Tetragonal RuRh3Al4 from first principles

RuRh3Al4 was built from RuCu3Al4 (P4/mmm) by replacing Cu by Pt, then replacing Pt by Rh.

Method
Our DFT code relaxed the cell in r2SCAN, with our DFT code's soft PAW datasets, plane waves to 500 eV, Gaussian smearing of 0.1 eV. A copy was also relaxed with the hybrid HSE06 (our DFT code), the machine-learned potential MACE-MPA-0 and LDA (our DFT code).

Computing times, on virtual CPUs of a shared AMD EPYC server
Method | k-points | One run
r2SCAN (our DFT code) | 10×10×6 | 41 s on 1 CPU
r2SCAN (VASP) | 10×10×6 | not given
LDA (our DFT code) | 10×10×6 | 15 s on 1 CPU
r2SCAN (our DFT code, second run) | 10×10×6 | 86 s on 1 CPU
HSE06 (our DFT code) | 8×8×5 | 46 s on 4 CPUs
MACE-MPA-0 | n/a | under 1 s on 1 CPU
One run is the wall time to compute the 8-atom cell from scratch, at fixed geometry with those k-points, plus any analysis of its bands, orbitals and charges, which differs between methods.

HSE06 tends to make a metal's bands too wide and its moments too large, so a GGA is often nearer to measurement. The density of states is a broadened average over interpolated bands, and can be 20% or more from the value at the Fermi level itself.

Structure
The crystal is tetragonal (P4/mmm). Its primitive cell in POSCAR format:
RuRh3Al4
1.0
4.2071 0 0
0 4.2071 0
0 0 5.9534
Al Rh Ru
4 3 1
Direct
0 0.5 0.2461
0 0.5 0.7539
0.5 0 0.2461
0.5 0 0.7539
0 0 0.5
0.5 0.5 0
0.5 0.5 0.5
0 0 0

Properties
Property | r2SCAN | HSE06 | MACE-MPA-0 | LDA
Formation energy (eV/atom) | −1.108 | −1.298 | −1.029 | −1.046
Volume per atom (Å³) | 13.17 | 13.04 | 13.50 | 12.79
Bulk modulus (GPa) | n/a | 222 | 209 | 229
Density of states at E_F (states/eV per atom) | 0.17 | 0.14 | n/a | 0.17
Shear modulus (GPa) | n/a | 131 | 127 | 129
Debye temperature from elasticity (K) | n/a | 560 | 555 | 555
Highest phonon at Γ (cm⁻¹) | n/a | n/a | 366 | 423

It has no band gap in r2SCAN. It has none in HSE06 either.

Stability
At 0 K, LDA finds no imaginary vibration at the zone centre.